Computed properties of Zr6Zn2P (P-62m)

Zr6Zn2P was derived from Zr6Al2P (P-62m) by replacing Al by Zn.

Method
Our DFT code relaxed the cell in r2SCAN, with our DFT code's soft PAW datasets, plane waves to 500 eV, Gaussian smearing of 0.1 eV. A copy was also relaxed with the hybrid HSE06 (our DFT code), PBEsol (our DFT code) and the machine-learned potential PET-MAD-S 1.6.

Computing times, on virtual CPUs of a shared AMD EPYC server
Method | k-points | One run
r2SCAN (our DFT code) | 5×5×9 | 64 s on 1 CPU
PBEsol (our DFT code) | 5×5×9 | 37 s on 1 CPU
r2SCAN+D3(BJ) (our DFT code) | 5×5×9 | 50 s on 1 CPU
HSE06 (our DFT code) | 5×5×9 | 76 s on 6 CPUs
PET-MAD-S 1.6 | n/a | under 1 s on 1 CPU
One run is the wall time to compute the 9-atom cell from scratch, at fixed geometry with those k-points, plus any analysis of its bands, orbitals and charges, which differs between methods.

The formation energy's elemental references include orthorhombic P. HSE06 tends to make a metal's bands too wide and its moments too large, so a GGA is often nearer to measurement. The density of states is a broadened average over interpolated bands, and can be 20% or more from the value at the Fermi level itself.

Properties
Formation energy (eV/atom): r2SCAN gives −0.532, HSE06 gives −0.522, PBEsol gives −0.516, PET-MAD-S 1.6 gives −0.526
Volume per atom (Å³): r2SCAN gives 19.86, HSE06 gives 20.03, PBEsol gives 19.20, PET-MAD-S 1.6 gives 19.85
Bulk modulus (GPa): PBEsol gives 119, PET-MAD-S 1.6 gives 103
Density of states at E_F (states/eV per atom): r2SCAN gives 1.22, HSE06 gives 0.76, PBEsol gives 1.26
Shear modulus (GPa): PBEsol gives 42, PET-MAD-S 1.6 gives 31
Debye temperature from elasticity (K): PBEsol gives 312, PET-MAD-S 1.6 gives 270

It has no band gap in r2SCAN, and the states at the Fermi level are mainly Zr d. It has none in HSE06 either.

Stability
At 0 K, PBEsol finds an imaginary vibration in a supercell of 144 atoms, which may only come from too few k-points, though PBEsol in the program Quantum ESPRESSO finds no imaginary vibration at the zone centre.

Structure
The crystal is hexagonal (P-62m). Its primitive cell in extended XYZ format, in Å:
9
Lattice="7.4374 0 0 -3.7187 6.441 0 0 0 3.7314" pbc="T T T"
Zn 3.719 2.147 0
Zn 0 4.294 0
P 0 0 1.866
Zr -2.754 4.771 0
Zr 5.509 0 0
Zr 0.964 1.67 0
Zr -1.466 2.54 1.866
Zr 2.933 0 1.866
Zr 2.252 3.901 1.866